CoCu2Al3 (P4/mmm)

This crystal was built from NiCu2Al3 (P4/mmm; itself made from AlCu by substitution) by replacing Ni by Co.

How was it computed?
PBEsol: plane-wave DFT (VASP), gave the structure
PET-OMat-S: machine-learned potential, relaxed for itself

Computing times, on virtual CPUs of a shared server
Method | k-points | One run
PBEsol (VASP) | 13×13×4 | 5.1 min on 1 CPU
PET-OMat-S | n/a | under 1 s on 1 CPU
One run is the wall time to compute the 6-atom cell from scratch, at fixed geometry with those k-points, plus any analysis of its bands, orbitals and charges, which differs between methods.

The plasma energy is the unscreened one, from the bands' slopes on the Fermi surface, which was sampled on a fine grid of its own, and not on the k-mesh. It is not the plasmon's energy, which is shifted by transitions between bands. Among metals that have been measured, Drude fits to optical data mostly come within 10% of such values for simple and noble metals. They are up to about 40% lower for transition metals and their compounds, and lower still for strongly correlated ones. The mean over directions is a root mean square. Bulk CoCu2Al3 was computed with parallel spins. At its relaxed geometry under PBEsol, the lower of two antiparallel starts ends within 15 meV per magnetic atom, so the true order is left open.

What does the calculation predict?
Method | Formation energy (eV/atom) | Spin moment per atom (μB) | Volume per atom (Å³) | Drude plasma energy (mean over directions), in eV
PBEsol | −0.356 | 0.06 | 12.34 | 5.67
PET-OMat-S | −0.343 | n/a | 12.66 | n/a

It has no band gap in PBEsol, and the states at the Fermi level are mainly Co d. The force field EAM disagrees on the volume per atom, giving 14.42 Å³.

What is known of its stability?
At 0 K, PET-OMat-S finds no imaginary vibration in a supercell of 24 atoms.

Where are the atoms?
data_CoCu2Al3
_symmetry_space_group_name_H-M 'P4/mmm'
_symmetry_Int_Tables_number 123
_cell_length_a 2.894
_cell_length_b 2.894
_cell_length_c 8.843
_cell_angle_alpha 90
_cell_angle_beta 90
_cell_angle_gamma 90
loop_
_atom_site_label
_atom_site_fract_x
_atom_site_fract_y
_atom_site_fract_z
Al1 0 0 0
Al2 0 0 0.3475
Co1 0.5 0.5 0.5
Cu1 0.5 0.5 0.1733